Relaxed structures: Mg2Zn3S3Se2

Films of Mg2Zn3S3Se2 with (11-20) faces were cut to different thicknesses. Each has the bulk's composition, and bare surfaces. Indices refer to the conventional cell of the ordered crystal (R3m). The in-plane lattice was held at the bulk's, and all atoms relaxed.

Mg2Zn3S3Se2 (R3m), relaxed in PBEsol (VASP):
{"group": "R3m", "cell": {"a": 3.935, "c": 48.779}, "sites": [["Mg", "3a", 0, 0, 0.2718], ["Mg", "3a", 0, 0, 0.5312], ["S", "3a", 0, 0, 0.0799], ["S", "3a", 0, 0, 0.6843], ["S", "3a", 0, 0, 0.9556], ["Se", "3a", 0, 0, 0.2193], ["Se", "3a", 0, 0, 0.4785], ["Zn", "3a", 0, 0, 0.0032], ["Zn", "3a", 0, 0, 0.1273], ["Zn", "3a", 0, 0, 0.7321]]}

The (11-20) surface of Mg2Zn3S3Se2 (R3m), 3.9 Å film, relaxed in PBEsol (VASP):
20
Lattice="16.4176 0 0 -0.9431 6.7498 0 0 0 14.9675" pbc="T T F"
Se 5.384 2.292 6.095
S 11.848 2.532 6.433
Se 7.948 6.543 6.373
S 1.646 3.833 6.458
S 14.632 5.148 6.566
Zn 9.809 1.92 7.116
Mg 3.095 2.086 7.085
Zn -0.43 3.454 7.198
Zn 12.602 4.507 7.273
Mg 6.343 4.247 7.38
Mg 6.814 0.872 7.588
Zn 13.074 1.132 7.694
Zn 0.041 0.079 7.769
Zn 9.337 5.295 7.851
Mg 2.623 5.461 7.883
S 15.103 1.773 8.401
S 2.117 0.458 8.51
S 11.376 5.907 8.534
Se 8.42 3.168 8.594
Se 4.913 5.667 8.872

The (11-20) surface of Mg2Zn3S3Se2 (R3m), 5.9 Å film, relaxed in PBEsol (VASP):
30
Lattice="16.4176 0 0 -0.9431 6.7498 0 0 0 16.9349" pbc="T T F"
Se 5.36 2.077 6.175
Se 8.309 6.709 6.299
S 1.688 3.81 6.382
S 12.055 2.699 6.474
S 14.7 5.502 6.52
Mg 6.773 0.1 6.681
Mg 2.934 1.82 6.739
Zn 9.923 2.149 6.899
Zn -0.466 3.67 6.959
Zn 12.62 4.804 7.013
S 2.111 0.343 8.467
Zn 12.866 1.78 8.467
S 15.202 2.073 8.467
Mg 6.001 3.047 8.467
Se 8.6 3.427 8.467
Mg 2.307 4.929 8.467
Se 4.868 5.335 8.467
Zn 9.077 5.867 8.467
S 11.444 6.166 8.467
Zn 15.25 6.662 8.467
Zn 12.62 4.804 9.922
Zn 9.923 2.149 10.036
Zn -0.466 3.67 9.976
Mg 2.934 1.82 10.195
Mg 6.773 0.1 10.254
S 14.7 5.502 10.415
S 12.055 2.699 10.461
S 1.688 3.81 10.553
Se 8.309 6.709 10.635
Se 5.36 2.077 10.759

The (11-20) surface of Mg2Zn3S3Se2 (R3m), 7.9 Å film, relaxed in PBEsol (VASP):
40
Lattice="16.4176 0 0 -0.9431 6.7498 0 0 0 18.9024" pbc="T T F"
Se 5.372 2.044 6.048
Se 9.268 0.011 6.25
S 1.669 3.763 6.335
S 12.064 2.735 6.496
S 14.718 5.459 6.584
Mg 6.813 0.152 6.775
Mg 2.989 1.845 6.816
Zn 9.952 2.158 6.98
Zn -0.444 3.64 7.055
Zn 12.656 4.793 7.175
Mg 6.068 3.142 8.221
Mg 2.314 4.95 8.329
Zn 9.151 5.849 8.331
Zn 12.888 1.753 8.405
Zn 15.311 6.689 8.428
S 2.148 0.358 8.513
S 15.212 2.058 8.524
Se 8.631 3.451 8.502
Se 4.858 5.352 8.49
S 11.473 6.171 8.556
S 11.944 2.796 10.346
Se 9.103 0.077 10.4
Se 5.33 1.978 10.412
S 1.677 3.733 10.39
S 14.74 5.433 10.379
Zn 15.783 3.314 10.475
Zn 12.416 5.128 10.498
Mg 2.785 1.575 10.573
Zn 9.623 2.475 10.571
Mg 5.596 6.517 10.681
Zn 13.128 1.418 11.727
Zn 0.028 0.265 11.848
Zn 9.481 5.533 11.922
Mg 6.341 3.527 12.127
Mg 2.518 5.22 12.087
S 15.19 2.084 12.318
S 11.592 6.109 12.407
S 2.141 0.388 12.567
Se 8.797 3.386 12.653
Se 4.901 5.419 12.854
